Relaxed structures: TiSi

Superlattices of TiSi and HfSi were built with (010) interfaces. Each has n planes of Ti and then n of Hf, and n was varied. Each stands free: its atoms and lattice relaxed, so the two kinds of layer share one in-plane lattice. The two pure crystals are given unstrained, in the same structure.

HfTiSi2 (Pmc21), 1 + 1 superlattice, relaxed in r2SCAN (VASP):
{"group": "Pmc2_1", "cell": {"a": 3.702, "b": 5.122, "c": 6.716}, "sites": [["Hf", "2a", 0, 0.1217, 0.6751], ["Si", "2a", 0, 0.3955, 0.0438], ["Si", "2b", 0.5, 0.1145, 0.9573], ["Ti", "2b", 0.5, 0.3747, 0.3239]]}

HfTiSi2 (Pmc21), 1 + 1 superlattice, relaxed in PBEsol (GPAW):
{"group": "Pmc2_1", "cell": {"a": 3.697, "b": 5.107, "c": 6.682}, "sites": [["Hf", "2a", 0, 0.121, 0.6752], ["Si", "2a", 0, 0.3972, 0.0439], ["Si", "2b", 0.5, 0.1132, 0.9571], ["Ti", "2b", 0.5, 0.375, 0.3239]]}

HfTiSi2 (P21/c), 2 + 2 superlattice, relaxed in r2SCAN (VASP):
{"group": "P2_1/c", "cell": {"a": 7.387, "b": 5.124, "c": 6.719, "beta": 90.05}, "sites": [["Hf", "4e", 0.3731, 0.6264, 0.6752], ["Si", "4e", 0.1174, 0.6461, 0.9547], ["Si", "4e", 0.3678, 0.1384, 0.5421], ["Ti", "4e", 0.1237, 0.1272, 0.8237]]}

HfTiSi2 (P21/c), 2 + 2 superlattice, relaxed in PBEsol (GPAW):
{"group": "P2_1/c", "cell": {"a": 7.371, "b": 5.109, "c": 6.688, "beta": 90.04}, "sites": [["Hf", "4e", 0.3733, 0.6269, 0.6753], ["Si", "4e", 0.1167, 0.6486, 0.9543], ["Si", "4e", 0.3671, 0.1394, 0.5421], ["Ti", "4e", 0.1238, 0.1276, 0.8237]]}

HfTiSi2 (Pmc21), 3 + 3 superlattice, relaxed in r2SCAN (VASP):
{"group": "Pmc2_1", "cell": {"a": 11.083, "b": 5.125, "c": 6.715}, "sites": [["Hf", "2b", 0.5, 0.377, 0.324], ["Hf", "4c", 0.3287, 0.1228, 0.6752], ["Si", "2a", 0, 0.4001, 0.0465], ["Si", "2b", 0.5, 0.1133, 0.9581], ["Si", "4c", 0.1587, 0.108, 0.9557], ["Si", "4c", 0.3258, 0.3906, 0.0425], ["Ti", "2a", 0, 0.1226, 0.6756], ["Ti", "4c", 0.1625, 0.3756, 0.3244]]}

HfTiSi2 (Pmc21), 3 + 3 superlattice, relaxed in PBEsol (GPAW):
{"group": "Pmc2_1", "cell": {"a": 11.063, "b": 5.11, "c": 6.682}, "sites": [["Hf", "2b", 0.5, 0.3776, 0.324], ["Hf", "4c", 0.3284, 0.1221, 0.6753], ["Si", "2a", 0, 0.4027, 0.0469], ["Si", "2b", 0.5, 0.1124, 0.958], ["Si", "4c", 0.1581, 0.1061, 0.9554], ["Si", "4c", 0.3252, 0.3918, 0.0427], ["Ti", "2a", 0, 0.1221, 0.6757], ["Ti", "4c", 0.1623, 0.376, 0.3243]]}
